Relaxed structures: YScIn2Al2N6

One point defect at a time was put into YScIn2Al2N6: N vacancy (site 2 of 6); Al vacancy (site 2 of 2). The perfect cell has 36 atoms. Its lattice was held, and the atoms relaxed.

YScIn2Al2N6 (P3m1), relaxed in PBEsol (Quantum ESPRESSO):
{"group": "P3m1", "cell": {"a": 3.175, "c": 15.389}, "sites": [["Al", "1b", "1/3", "2/3", 0.4115], ["Al", "1b", "1/3", "2/3", 0.9216], ["In", "1c", "2/3", "1/3", 0.085], ["In", "1c", "2/3", "1/3", 0.575], ["N", "1a", 0, 0, 0.4819], ["N", "1a", 0, 0, 0.9921], ["N", "1b", "1/3", "2/3", 0.1735], ["N", "1b", "1/3", "2/3", 0.6627], ["N", "1c", "2/3", "1/3", 0.3377], ["N", "1c", "2/3", "1/3", 0.8485], ["Sc", "1a", 0, 0, 0.2553], ["Y", "1a", 0, 0, 0.7553]]}

A neutral N vacancy (site 2 of 6) in YScIn2Al2N6 (P3m1), 36-atom cell, spin-polarized, relaxed in PBEsol (Quantum ESPRESSO):
{"group": "P31m", "cell": {"a": 5.499, "c": 15.389}, "sites": [["Al", "3c", 0, 0.633, 0.4076], ["Al", "3c", 0, 0.6658, 0.9207], ["In", "3c", 0, 0.3229, 0.5756], ["In", "3c", 0, 0.3323, 0.0835], ["N", "1a", 0, 0, 0.9941], ["N", "2b", "1/3", "2/3", 0.4797], ["N", "2b", "1/3", "2/3", 0.9941], ["N", "3c", 0, 0.3257, 0.3412], ["N", "3c", 0, 0.3332, 0.8511], ["N", "3c", 0, 0.6624, 0.6626], ["N", "3c", 0, 0.6666, 0.1745], ["Sc", "1a", 0, 0, 0.258], ["Sc", "2b", "1/3", "2/3", 0.2502], ["Y", "1a", 0, 0, 0.7569], ["Y", "2b", "1/3", "2/3", 0.7552]]}

A neutral Al vacancy (site 2 of 2) in YScIn2Al2N6 (P3m1), 36-atom cell, spin-polarized, relaxed in PBEsol (Quantum ESPRESSO):
{"group": "P31m", "cell": {"a": 5.499, "c": 15.389}, "sites": [["Al", "1a", 0, 0, 0.9219], ["Al", "2b", "1/3", "2/3", 0.4087], ["Al", "2b", "1/3", "2/3", 0.9215], ["In", "3c", 0, 0.6649, 0.0862], ["In", "3c", 0, 0.6765, 0.5717], ["N", "1a", 0, 0, 0.1733], ["N", "1a", 0, 0, 0.6593], ["N", "2b", "1/3", "2/3", 0.1731], ["N", "2b", "1/3", "2/3", 0.6642], ["N", "3c", 0, 0.3326, 0.992], ["N", "3c", 0, 0.3688, 0.4858], ["N", "3c", 0, 0.641, 0.3339], ["N", "3c", 0, 0.6663, 0.8486], ["Sc", "3c", 0, 0.3228, 0.2604], ["Y", "3c", 0, 0.3344, 0.7544]]}
